Relaxed structures: Pt

In pure Pt, a fraction x of the Pt atoms was replaced by Ru. Every composition used one cell of 4 atoms, and the atoms and the lattice relaxed.

Pt (Fm-3m), relaxed in SCAN (VASP):
{"group": "Fm-3m", "cell": {"a": 3.896}, "sites": [["Pt", "4a", 0, 0, 0]]}

RuPt3 (Pm-3m), relaxed in PBEsol (VASP):
{"group": "Pm-3m", "cell": {"a": 3.878}, "sites": [["Pt", "3c", 0, 0.5, 0.5], ["Ru", "1a", 0, 0, 0]]}

RuPt (P4/mmm), relaxed in PBEsol (VASP):
{"group": "P4/mmm", "cell": {"a": 2.7, "c": 3.874}, "sites": [["Pt", "1d", 0.5, 0.5, 0.5], ["Ru", "1a", 0, 0, 0]]}

RuPt (P4/mmm), relaxed in SCAN (VASP):
{"group": "P4/mmm", "cell": {"a": 2.681, "c": 3.864}, "sites": [["Pt", "1d", 0.5, 0.5, 0.5], ["Ru", "1a", 0, 0, 0]]}

RuPt (P4/mmm), relaxed in optB88-vdW (SIESTA):
{"group": "P4/mmm", "cell": {"a": 2.747, "c": 3.923}, "sites": [["Pt", "1d", 0.5, 0.5, 0.5], ["Ru", "1a", 0, 0, 0]]}

Ru3Pt (Pm-3m), relaxed in PBEsol (VASP):
{"group": "Pm-3m", "cell": {"a": 3.798}, "sites": [["Pt", "1b", 0.5, 0.5, 0.5], ["Ru", "3d", 0, 0, 0.5]]}

Ru (Fm-3m), relaxed in PBEsol (VASP):
{"group": "Fm-3m", "cell": {"a": 3.768}, "sites": [["Ru", "4a", 0, 0, 0]]}

Ru (Fm-3m), relaxed in SCAN (VASP):
{"group": "Fm-3m", "cell": {"a": 3.748}, "sites": [["Ru", "4a", 0, 0, 0]]}
